Relaxed structures: Au2Ag8InSb

Hydrostatic pressure was applied to Au2Ag8InSb. The atoms and the lattice relaxed at each pressure.

Au2Ag8InSb (C2/m), relaxed in PBEsol (our DFT code):
{"group": "C2/m", "cell": {"a": 8.254, "b": 8.18, "c": 6.603, "beta": 107.92}, "sites": [["Ag", "4i", 0.1645, 0.5, 0.6636], ["Ag", "4i", 0.1665, 0, 0.6617], ["Ag", "8j", 0.086, 0.2519, 0.3425], ["Au", "4e", 0.25, 0.25, 0], ["In", "2b", 0, 0.5, 0], ["Sb", "2a", 0, 0, 0]]}

Au2Ag8InSb (C2/m), relaxed in TM (VASP):
{"group": "C2/m", "cell": {"a": 8.251, "b": 8.197, "c": 6.605, "beta": 107.96}, "sites": [["Ag", "4i", 0.1649, 0.5, 0.6636], ["Ag", "4i", 0.1664, 0, 0.6626], ["Ag", "8j", 0.0855, 0.2515, 0.3411], ["Au", "4e", 0.25, 0.25, 0], ["In", "2b", 0, 0.5, 0], ["Sb", "2a", 0, 0, 0]]}

Au2Ag8InSb (C2/m), relaxed in r2SCAN+D3(BJ) (our DFT code):
{"group": "C2/m", "cell": {"a": 8.263, "b": 8.191, "c": 6.669, "beta": 107.74}, "sites": [["Ag", "4i", 0.164, 0.5, 0.6624], ["Ag", "4i", 0.1665, 0, 0.6609], ["Ag", "8j", 0.0861, 0.252, 0.3426], ["Au", "4e", 0.25, 0.25, 0], ["In", "2b", 0, 0.5, 0], ["Sb", "2a", 0, 0, 0]]}

Au2Ag8InSb (C2/m), relaxed in HSE06 (our DFT code):
{"group": "C2/m", "cell": {"a": 8.368, "b": 8.295, "c": 6.738, "beta": 107.79}, "sites": [["Ag", "4i", 0.1649, 0.5, 0.6637], ["Ag", "4i", 0.1668, 0, 0.6638], ["Ag", "8j", 0.0857, 0.2516, 0.3411], ["Au", "4e", 0.25, 0.25, 0], ["In", "2b", 0, 0.5, 0], ["Sb", "2a", 0, 0, 0]]}

Au2Ag8InSb (C2/m), relaxed in HSE12 (our DFT code):
{"group": "C2/m", "cell": {"a": 8.364, "b": 8.294, "c": 6.733, "beta": 107.81}, "sites": [["Ag", "4i", 0.165, 0.5, 0.6637], ["Ag", "4i", 0.1669, 0, 0.6643], ["Ag", "8j", 0.0856, 0.2515, 0.3408], ["Au", "4e", 0.25, 0.25, 0], ["In", "2b", 0, 0.5, 0], ["Sb", "2a", 0, 0, 0]]}

Au2Ag8InSb (C2/m), at 2.5 GPa, relaxed in r2SCAN (our DFT code):
{"group": "C2/m", "cell": {"a": 8.258, "b": 8.193, "c": 6.665, "beta": 107.75}, "sites": [["Ag", "4i", 0.164, 0.5, 0.6623], ["Ag", "4i", 0.1665, 0, 0.6608], ["Ag", "8j", 0.0861, 0.252, 0.3427], ["Au", "4e", 0.25, 0.25, 0], ["In", "2b", 0, 0.5, 0], ["Sb", "2a", 0, 0, 0]]}

Au2Ag8InSb (C2/m), at 2.5 GPa, relaxed in PBEsol (our DFT code):
{"group": "C2/m", "cell": {"a": 8.196, "b": 8.137, "c": 6.551, "beta": 108.0}, "sites": [["Ag", "4i", 0.1647, 0.5, 0.6637], ["Ag", "4i", 0.1665, 0, 0.6618], ["Ag", "8j", 0.0858, 0.2519, 0.3421], ["Au", "4e", 0.25, 0.25, 0], ["In", "2b", 0, 0.5, 0], ["Sb", "2a", 0, 0, 0]]}

Au2Ag8InSb (C2/m), at 2.5 GPa, relaxed in r2SCAN+D3(BJ) (our DFT code):
{"group": "C2/m", "cell": {"a": 8.208, "b": 8.143, "c": 6.61, "beta": 107.8}, "sites": [["Ag", "4i", 0.1641, 0.5, 0.6627], ["Ag", "4i", 0.1665, 0, 0.6611], ["Ag", "8j", 0.0859, 0.252, 0.3422], ["Au", "4e", 0.25, 0.25, 0], ["In", "2b", 0, 0.5, 0], ["Sb", "2a", 0, 0, 0]]}

Au2Ag8InSb (C2/m), at 2.5 GPa, relaxed in HSE06 (our DFT code):
{"group": "C2/m", "cell": {"a": 8.302, "b": 8.234, "c": 6.67, "beta": 107.85}, "sites": [["Ag", "4i", 0.165, 0.5, 0.6639], ["Ag", "4i", 0.1667, 0, 0.6637], ["Ag", "8j", 0.0856, 0.2516, 0.3409], ["Au", "4e", 0.25, 0.25, 0], ["In", "2b", 0, 0.5, 0], ["Sb", "2a", 0, 0, 0]]}

Au2Ag8InSb (C2/m), at 2.5 GPa, relaxed in HSE12 (our DFT code):
{"group": "C2/m", "cell": {"a": 8.299, "b": 8.233, "c": 6.666, "beta": 107.86}, "sites": [["Ag", "4i", 0.1652, 0.5, 0.6639], ["Ag", "4i", 0.1668, 0, 0.6642], ["Ag", "8j", 0.0855, 0.2516, 0.3406], ["Au", "4e", 0.25, 0.25, 0], ["In", "2b", 0, 0.5, 0], ["Sb", "2a", 0, 0, 0]]}

Au2Ag8InSb (C2/m), at 5 GPa, relaxed in r2SCAN (our DFT code):
{"group": "C2/m", "cell": {"a": 8.207, "b": 8.146, "c": 6.609, "beta": 107.8}, "sites": [["Ag", "4i", 0.1641, 0.5, 0.6626], ["Ag", "4i", 0.1665, 0, 0.661], ["Ag", "8j", 0.0859, 0.2519, 0.3423], ["Au", "4e", 0.25, 0.25, 0], ["In", "2b", 0, 0.5, 0], ["Sb", "2a", 0, 0, 0]]}

Au2Ag8InSb (C2/m), at 5 GPa, relaxed in PBEsol (our DFT code):
{"group": "C2/m", "cell": {"a": 8.146, "b": 8.099, "c": 6.501, "beta": 108.0}, "sites": [["Ag", "4i", 0.1647, 0.5, 0.6638], ["Ag", "4i", 0.1664, 0, 0.6619], ["Ag", "8j", 0.0857, 0.2518, 0.3418], ["Au", "4e", 0.25, 0.25, 0], ["In", "2b", 0, 0.5, 0], ["Sb", "2a", 0, 0, 0]]}

Au2Ag8InSb (C2/m), at 5 GPa, relaxed in r2SCAN+D3(BJ) (our DFT code):
{"group": "C2/m", "cell": {"a": 8.158, "b": 8.102, "c": 6.558, "beta": 107.85}, "sites": [["Ag", "4i", 0.1643, 0.5, 0.6629], ["Ag", "4i", 0.1665, 0, 0.6613], ["Ag", "8j", 0.0858, 0.2519, 0.3419], ["Au", "4e", 0.25, 0.25, 0], ["In", "2b", 0, 0.5, 0], ["Sb", "2a", 0, 0, 0]]}

Au2Ag8InSb (C2/m), at 5 GPa, relaxed in HSE06 (our DFT code):
{"group": "C2/m", "cell": {"a": 8.244, "b": 8.18, "c": 6.612, "beta": 107.86}, "sites": [["Ag", "4i", 0.1651, 0.5, 0.664], ["Ag", "4i", 0.1666, 0, 0.6637], ["Ag", "8j", 0.0856, 0.2516, 0.3407], ["Au", "4e", 0.25, 0.25, 0], ["In", "2b", 0, 0.5, 0], ["Sb", "2a", 0, 0, 0]]}

Au2Ag8InSb (C2/m), at 5 GPa, relaxed in HSE12 (our DFT code):
{"group": "C2/m", "cell": {"a": 8.241, "b": 8.179, "c": 6.608, "beta": 107.86}, "sites": [["Ag", "4i", 0.1652, 0.5, 0.664], ["Ag", "4i", 0.1666, 0, 0.6641], ["Ag", "8j", 0.0855, 0.2516, 0.3404], ["Au", "4e", 0.25, 0.25, 0], ["In", "2b", 0, 0.5, 0], ["Sb", "2a", 0, 0, 0]]}

Au2Ag8InSb (C2/m), at 10 GPa, relaxed in r2SCAN (our DFT code):
{"group": "C2/m", "cell": {"a": 8.114, "b": 8.071, "c": 6.513, "beta": 107.91}, "sites": [["Ag", "4i", 0.1643, 0.5, 0.6629], ["Ag", "4i", 0.1664, 0, 0.6613], ["Ag", "8j", 0.0857, 0.2519, 0.3418], ["Au", "4e", 0.25, 0.25, 0], ["In", "2b", 0, 0.5, 0], ["Sb", "2a", 0, 0, 0]]}

Au2Ag8InSb (C2/m), at 10 GPa, relaxed in PBEsol (our DFT code):
{"group": "C2/m", "cell": {"a": 8.055, "b": 8.035, "c": 6.418, "beta": 108.09}, "sites": [["Ag", "4i", 0.1648, 0.5, 0.6639], ["Ag", "4i", 0.1664, 0, 0.662], ["Ag", "8j", 0.0855, 0.2518, 0.3414], ["Au", "4e", 0.25, 0.25, 0], ["In", "2b", 0, 0.5, 0], ["Sb", "2a", 0, 0, 0]]}

Au2Ag8InSb (C2/m), at 10 GPa, relaxed in TM (VASP):
{"group": "C2/m", "cell": {"a": 8.059, "b": 8.05, "c": 6.424, "beta": 108.12}, "sites": [["Ag", "4i", 0.1652, 0.5, 0.6637], ["Ag", "4i", 0.1663, 0, 0.6628], ["Ag", "8j", 0.0852, 0.2514, 0.3403], ["Au", "4e", 0.25, 0.25, 0], ["In", "2b", 0, 0.5, 0], ["Sb", "2a", 0, 0, 0]]}

Au2Ag8InSb (C2/m), at 10 GPa, relaxed in r2SCAN+D3(BJ) (our DFT code):
{"group": "C2/m", "cell": {"a": 8.068, "b": 8.036, "c": 6.469, "beta": 107.95}, "sites": [["Ag", "4i", 0.1645, 0.5, 0.663], ["Ag", "4i", 0.1664, 0, 0.6615], ["Ag", "8j", 0.0856, 0.2519, 0.3415], ["Au", "4e", 0.25, 0.25, 0], ["In", "2b", 0, 0.5, 0], ["Sb", "2a", 0, 0, 0]]}

Au2Ag8InSb (C2/m), at 10 GPa, relaxed in HSE06 (our DFT code):
{"group": "C2/m", "cell": {"a": 8.141, "b": 8.1, "c": 6.513, "beta": 107.96}, "sites": [["Ag", "4i", 0.1652, 0.5, 0.6641], ["Ag", "4i", 0.1665, 0, 0.6636], ["Ag", "8j", 0.0854, 0.2516, 0.3404], ["Au", "4e", 0.25, 0.25, 0], ["In", "2b", 0, 0.5, 0], ["Sb", "2a", 0, 0, 0]]}

Au2Ag8InSb (C2/m), at 10 GPa, relaxed in HSE12 (our DFT code):
{"group": "C2/m", "cell": {"a": 8.138, "b": 8.1, "c": 6.51, "beta": 107.96}, "sites": [["Ag", "4i", 0.1653, 0.5, 0.6641], ["Ag", "4i", 0.1665, 0, 0.6639], ["Ag", "8j", 0.0853, 0.2516, 0.3402], ["Au", "4e", 0.25, 0.25, 0], ["In", "2b", 0, 0.5, 0], ["Sb", "2a", 0, 0, 0]]}
